Relaxed structures: Ba2InSbO6

In Ba2InSbO6, every Ba atom was replaced by Ca or Sr. Each began in the structure of Ba2InSbO6, and the atoms and the lattice relaxed within its symmetry.

Ba2InSbO6 (P4/mmm), relaxed in LDA (GPAW):
{"group": "P4/mmm", "cell": {"a": 4.091, "c": 8.292}, "sites": [["Ba", "2h", 0.5, 0.5, 0.2352], ["In", "1a", 0, 0, 0], ["O", "2e", 0, 0.5, 0.5], ["O", "2f", 0, 0.5, 0], ["O", "2g", 0, 0, 0.2706], ["Sb", "1b", 0, 0, 0.5]]}

Ba2InSbO6 (P4/mmm), relaxed in PBE+D3(BJ) (SIESTA):
{"group": "P4/mmm", "cell": {"a": 4.203, "c": 8.498}, "sites": [["Ba", "2h", 0.5, 0.5, 0.2362], ["In", "1a", 0, 0, 0], ["O", "2e", 0, 0.5, 0.5], ["O", "2f", 0, 0.5, 0], ["O", "2g", 0, 0, 0.2683], ["Sb", "1b", 0, 0, 0.5]]}

Ca2InSbO6 (P4/mmm), unstable to distortion according to a learned potential, relaxed in r2SCAN (VASP):
{"group": "P4/mmm", "cell": {"a": 4.034, "c": 8.146}, "sites": [["Ca", "2h", 0.5, 0.5, 0.2178], ["In", "1a", 0, 0, 0], ["O", "2e", 0, 0.5, 0.5], ["O", "2f", 0, 0.5, 0], ["O", "2g", 0, 0, 0.266], ["Sb", "1b", 0, 0, 0.5]]}

Sr2InSbO6 (P4/mmm), unstable to distortion according to a learned potential, relaxed in LDA (GPAW):
{"group": "P4/mmm", "cell": {"a": 4.026, "c": 8.116}, "sites": [["In", "1a", 0, 0, 0], ["O", "2e", 0, 0.5, 0.5], ["O", "2f", 0, 0.5, 0], ["O", "2g", 0, 0, 0.2675], ["Sb", "1b", 0, 0, 0.5], ["Sr", "2h", 0.5, 0.5, 0.2266]]}

Sr2InSbO6 (P4/mmm), unstable to distortion according to a learned potential, relaxed in r2SCAN (VASP):
{"group": "P4/mmm", "cell": {"a": 4.079, "c": 8.253}, "sites": [["In", "1a", 0, 0, 0], ["O", "2e", 0, 0.5, 0.5], ["O", "2f", 0, 0.5, 0], ["O", "2g", 0, 0, 0.2686], ["Sb", "1b", 0, 0, 0.5], ["Sr", "2h", 0.5, 0.5, 0.2273]]}

Sr2InSbO6 (P4/mmm), unstable to distortion according to a learned potential, relaxed in PBE+D3(BJ) (SIESTA):
{"group": "P4/mmm", "cell": {"a": 4.134, "c": 8.333}, "sites": [["In", "1a", 0, 0, 0], ["O", "2e", 0, 0.5, 0.5], ["O", "2f", 0, 0.5, 0], ["O", "2g", 0, 0, 0.2656], ["Sb", "1b", 0, 0, 0.5], ["Sr", "2h", 0.5, 0.5, 0.2289]]}

Sr2InSbO6 (P4/mmm), held on the lattice of Ba2InSbO6, relaxed in PBEsol (VASP):
{"group": "P4/mmm", "cell": {"a": 4.134, "c": 8.396}, "sites": [["In", "1a", 0, 0, 0], ["O", "2e", 0, 0.5, 0.5], ["O", "2f", 0, 0.5, 0], ["O", "2g", 0, 0, 0.2686], ["Sb", "1b", 0, 0, 0.5], ["Sr", "2h", 0.5, 0.5, 0.2272]]}

Sr2InSbO6 (P4/mmm), held on the lattice of Ba2InSbO6, relaxed in r2SCAN (VASP):
{"group": "P4/mmm", "cell": {"a": 4.143, "c": 8.434}, "sites": [["In", "1a", 0, 0, 0], ["O", "2e", 0, 0.5, 0.5], ["O", "2f", 0, 0.5, 0], ["O", "2g", 0, 0, 0.271], ["Sb", "1b", 0, 0, 0.5], ["Sr", "2h", 0.5, 0.5, 0.228]]}
